Crystal record: In4S3Te3 (Cm)

The starting structure is that of Sb2Te3 (R-3m), with half of the Te replaced by S and Sb replaced by In in one ordered arrangement.

The geometry is from PBE+D3(BJ) (GPAW, 550 eV cutoff) under symmetry constraints. Values from the machine-learned potential PET-OMat-S+D3(BJ) follow a separate relaxation.

Computing times, on virtual CPUs of a shared server
Method | k-points | One run
PBE+D3(BJ) (GPAW) | 6×4×6 | 4.7 min on 8 CPUs
PET-OMat-S+D3(BJ) | n/a | under 1 s on 1 CPU
One run is the wall time to compute the 10-atom cell from scratch, at fixed geometry with those k-points, plus any analysis of its bands, orbitals and charges, which differs between methods.

Spin-orbit coupling is left out of the properties listed below, though the crystal holds Te. The formation energy's elemental references include the S8 molecule.

{"space_group": "Cm (No. 8)", "abc_angstrom": [19.122, 4.034, 7.018], "angles": [90, 97.27, 90], "sites": [["S", "2a", 0.1576, 0, 0.401], ["S", "2a", 0.3407, 0, 0.1274], ["S", "2a", 0.4967, 0, 0.4445], ["In", "2a", 0.909, 0, 0.3109], ["In", "2a", 0.5934, 0, 0.2268], ["In", "2a", 0.3871, 0, 0.8107], ["In", "2a", 0.1145, 0, 0.7185], ["Te", "2a", 0.9992, 0, 0.935], ["Te", "2a", 0.6896, 0, 0.9386], ["Te", "2a", 0.8122, 0, 0.5866]]}

At 0 K, PET-OMat-S+D3(BJ) finds no imaginary vibration in a supercell of 80 atoms.

Property | Method and value
Band gap (eV) | PBE+D3(BJ) gives 0.07
Formation energy (eV/atom) | PBE+D3(BJ) gives −0.418, PET-OMat-S+D3(BJ) gives −0.426
Volume per atom (Å³) | PBE+D3(BJ) gives 26.85, PET-OMat-S+D3(BJ) gives 27.17
Bulk modulus (GPa) | PET-OMat-S+D3(BJ) gives 28